Relaxed structures: MgCl2

In MgCl2, every Cl atom was replaced by F, Br or I. Each began in the structure of MgCl2, and the atoms and the lattice relaxed within its symmetry.

MgCl2 (P63/mmc), unstable to distortion according to a learned potential, relaxed in PBEsol (Quantum ESPRESSO):
{"group": "P6_3/mmc", "cell": {"a": 4.318, "c": 9.506}, "sites": [["Cl", "2a", 0, 0, 0], ["Cl", "2c", "1/3", "2/3", 0.25], ["Mg", "2b", 0, 0, 0.25]]}

MgF2 (P63/mmc), relaxed in PBEsol (Quantum ESPRESSO):
{"group": "P6_3/mmc", "cell": {"a": 3.471, "c": 7.527}, "sites": [["F", "2a", 0, 0, 0], ["F", "2c", "1/3", "2/3", 0.25], ["Mg", "2b", 0, 0, 0.25]]}

MgBr2 (P63/mmc), unstable to distortion according to a learned potential, relaxed in PBEsol (Quantum ESPRESSO):
{"group": "P6_3/mmc", "cell": {"a": 4.596, "c": 10.183}, "sites": [["Br", "2a", 0, 0, 0], ["Br", "2c", "1/3", "2/3", 0.25], ["Mg", "2b", 0, 0, 0.25]]}

MgI2 (P63/mmc), unstable to distortion according to a learned potential, relaxed in PBEsol (Quantum ESPRESSO):
{"group": "P6_3/mmc", "cell": {"a": 4.991, "c": 11.202}, "sites": [["I", "2a", 0, 0, 0], ["I", "2c", "1/3", "2/3", 0.25], ["Mg", "2b", 0, 0, 0.25]]}

MgBr2 (Cmcm), held on the lattice of MgCl2, relaxed in PBEsol (Quantum ESPRESSO):
{"group": "Cmcm", "cell": {"a": 4.314, "b": 7.486, "c": 9.505}, "sites": [["Br", "4b", 0, 0.5, 0], ["Br", "4c", 0, 0.1673, 0.75], ["Mg", "4c", 0, 0.4996, 0.25]]}
